Computed properties of MoTa3Co8 (P3m1)

This crystal was derived from TiTa3Co8 (P3m1; itself made from TaCo2 by substitution) by replacing Ti by Mo.

VASP relaxed the cell in LDA, with PBE PAW potentials (Co, Mo_sv, Ta_pv), a 450 eV cutoff, Gaussian smearing of 0.1 eV. That geometry also served for MS2 (GPAW). A copy was also relaxed with the machine-learned potential MACE-MPA-0.

Computing times, on virtual CPUs of a shared server
Method | k-points | One run
LDA (VASP) | 7×7×4 | not given
MS2 (GPAW) | 7×7×4 | 25 min on 8 CPUs
MACE-MPA-0 | n/a | under 1 s on 1 CPU
One run is the wall time to compute the 12-atom cell from scratch, at fixed geometry with those k-points, plus any analysis of its bands, orbitals and charges, which differs between methods.

The density of states is a broadened average over interpolated bands, and can be 20% or more from the value at the Fermi level itself. The properties listed below are for a state with no moment on Co.

Method | Formation energy (eV/atom) | Volume per atom (Å³) | Bulk modulus (GPa) | Density of states within 0.4 eV of E_F (states/eV per atom)
LDA | −0.255 | 11.76 | n/a | 1.44
MACE-MPA-0 | −0.173 | 12.63 | 221 | n/a
MS2 | n/a | n/a | n/a | 1.28

It has no band gap in LDA, and the states at the Fermi level are mainly Co d.

At 0 K, MACE-MPA-0 finds no imaginary vibration in a supercell of 48 atoms.

data_MoTa3Co8
_symmetry_space_group_name_H-M 'P3m1'
_symmetry_Int_Tables_number 156
_cell_length_a 4.64
_cell_length_b 4.64
_cell_length_c 7.57
_cell_angle_alpha 90
_cell_angle_beta 90
_cell_angle_gamma 120
loop_
_atom_site_label
_atom_site_fract_x
_atom_site_fract_y
_atom_site_fract_z
Mo1 0.3333 0.6667 0.4371
Co1 0.1682 0.3364 0.7499
Co2 0.3352 0.1676 0.2501
Co3 0 0 0.5003
Co4 0 0 0.9995
Ta1 0.6667 0.3333 0.5573
Ta2 0.6667 0.3333 0.9316
Ta3 0.3333 0.6667 0.0741